Relaxed structures: ScPt

In ScPt, every Pt atom was replaced by Ga or Ru. Each began in the structure of ScPt, and the atoms and the lattice relaxed within its symmetry.

ScPt (Pm-3m), relaxed in RPBE (GPAW):
{"group": "Pm-3m", "cell": {"a": 3.327}, "sites": [["Pt", "1b", 0.5, 0.5, 0.5], ["Sc", "1a", 0, 0, 0]]}

ScGa (Pm-3m), relaxed in PBE (VASP):
{"group": "Pm-3m", "cell": {"a": 3.359}, "sites": [["Ga", "1b", 0.5, 0.5, 0.5], ["Sc", "1a", 0, 0, 0]]}

ScGa (Pm-3m), relaxed in RPBE (GPAW):
{"group": "Pm-3m", "cell": {"a": 3.392}, "sites": [["Ga", "1b", 0.5, 0.5, 0.5], ["Sc", "1a", 0, 0, 0]]}

ScGa (Pm-3m), relaxed in r2SCAN (VASP):
{"group": "Pm-3m", "cell": {"a": 3.342}, "sites": [["Ga", "1b", 0.5, 0.5, 0.5], ["Sc", "1a", 0, 0, 0]]}

ScRu (Pm-3m), relaxed in RPBE (GPAW):
{"group": "Pm-3m", "cell": {"a": 3.237}, "sites": [["Ru", "1b", 0.5, 0.5, 0.5], ["Sc", "1a", 0, 0, 0]]}

ScRu (Pm-3m), held on the lattice of ScPt, relaxed in PBE (VASP):
{"group": "Pm-3m", "cell": {"a": 3.303}, "sites": [["Ru", "1b", 0.5, 0.5, 0.5], ["Sc", "1a", 0, 0, 0]]}

ScRu (Pm-3m), held on the lattice of ScPt, relaxed in RPBE (GPAW):
{"group": "Pm-3m", "cell": {"a": 3.327}, "sites": [["Ru", "1b", 0.5, 0.5, 0.5], ["Sc", "1a", 0, 0, 0]]}

ScRu (Pm-3m), held on the lattice of ScPt, relaxed in r2SCAN (VASP):
{"group": "Pm-3m", "cell": {"a": 3.287}, "sites": [["Ru", "1b", 0.5, 0.5, 0.5], ["Sc", "1a", 0, 0, 0]]}
